NaHSe (C2/m)

NaHSe was modelled from AgHS (Aem2) by replacing Ag by Na, then replacing S by Se, then relaxing it anew from a structure of space group C2/m.

We optimised the atoms and lattice with plane-wave rev-vdW-DF2 in VASP, keeping the symmetry. We then ran the hybrid HSE06+D3(BJ) (VASP) on the result.

Computing times, on virtual CPUs of a shared Intel Xeon server
Method | k-points | One run
rev-vdW-DF2 (VASP) | 6×6×3 | 68 s on 1 CPU
r2SCAN+D3(BJ) (VASP) | 6×6×3 | 1.8 min on 1 CPU
M06-HF (VASP) | 3×3×2 | 3.5 min on 1 CPU
HSE06+D3(BJ) (VASP) | 3×3×2 | 72 s on 1 CPU
RPA@r2SCAN (VASP) | n/a | 40 min on 16 CPUs
HSE06+BSE (VASP) | 7×7×4 | 17 min on 16 CPUs
One run is the wall time to compute the 6-atom cell from scratch, at fixed geometry with those k-points, plus any analysis of its bands, orbitals and charges, which differs between methods. Semilocal runs correct the energies, forces and stresses of HSE06+D3(BJ) (VASP) for a coarse k-mesh, and a single run's time leaves them out. The time of a method with +BSE in its name includes its semilocal bands and screening, but not the run whose gap it borrows. The RPA's time for a cell covers about twenty starts of its program, on the primitive cell and several k-meshes, which count as one run.

The cell's proportions changed by 39% as it relaxed. A machine-learned potential finds that this structure, once disturbed, distorts and gains at least 82 meV per atom. Optical values are for the mean permittivity over polarisations, from direct transitions, broadened by 0.1 eV or more, and lack excitons, local fields and phonons. They have a k-mesh of their own (16×16×8), which can leave them a few per cent off. For HSE06+D3(BJ) they come from the transitions of rev-vdW-DF2, all moved by the difference between the direct gaps, which can jump by a few tenths of an eV where that gap changes its k-point or its bands. The onset of absorption is not the band gap. In tests on known crystals, it was typically 23% too low in PBEsol and 8% too low in r2SCAN, but 9% too high with the hybrid HSE06. The HSE06+D3(BJ) k-mesh is coarse, which can put its gap about 0.05 eV off.

The crystal is monoclinic (C2/m). Its primitive cell in extended XYZ format, in Å:
6
Lattice="4.3767 -2.4162 -0.7082 4.3767 2.4162 -0.7082 -1.6556 0 7.0583" pbc="T T T"
H 1.056 0 6.305
H 6.042 0 -0.663
Se 1.227 0 4.828
Se 5.871 0 0.814
Na 0.011 0 1.991
Na 7.087 0 3.651

Method | Band gap (eV) | Formation energy (eV/atom) | Volume per atom (Å³) | Onset of strong absorption (10 per μm), in eV
rev-vdW-DF2 | 2.27 | −0.517 | 23.94 | 3.53
HSE06+D3(BJ) | 3.43 | n/a | n/a | 4.43

In rev-vdW-DF2 the gap is nearly direct; the valence edge is mainly Se p; the conduction edge is mainly Se s and Na s. M06-HF typically makes a semiconductor's gap 4.5 eV too wide. The hybrid M06-HF in the program VASP disagrees on the band gap, giving 8.04 eV. LDA in the program GPAW disagrees on the volume per atom, giving 20.93 Å³. The machine-learned potential PET-OMAD-S+D3(BJ) has no result, as it relaxes the crystal to another structure. Excitons were added by the Bethe-Salpeter equation (HSE06+BSE, in VASP), on r2SCAN bands moved rigidly to the gap of HSE06+D3(BJ). In tests, such excitons' binding energies lay 10 to 90% above those of published calculations. The ions are held still. In a polar crystal their screening weakens the real binding, at times severalfold if it is well under 1 eV. The equation's k-mesh and limited bands can put its refractive index 5% off, or 10% near the absorption edge. HSE06's gap is often 1 to 3 eV too narrow in a wide-gap crystal, and about 1 eV in a thin film, which puts the excitons too low by as much, and an index up to 15% too high. In HSE06+BSE, the lowest direct exciton's binding energy is 0.77 eV, the lowest bright exciton's energy is 2.70 eV, the onset of strong absorption is 2.61 eV and the mean refractive index at 589 nm is 2.14. The binding energy counts from the smallest direct gap, and that exciton is bright.

At 0 K, rev-vdW-DF2 finds it unstable, with imaginary vibration at the zone centre (down to 37i cm⁻¹). In rev-vdW-DF2 another structure, of space group Ama2, lies 56 meV/atom lower. The RPA's numerical error is about 5 meV per atom in a crystal with a clear gap and 15 in one without, or at times three times that, so it doesn't resolve smaller differences. In RPA@r2SCAN (VASP), at the rev-vdW-DF2 geometry and so with some strain energy, this crystal's formation energy from the elements is −0.660 eV/atom, and another structure, of space group Ama2, lies 55 meV/atom lower.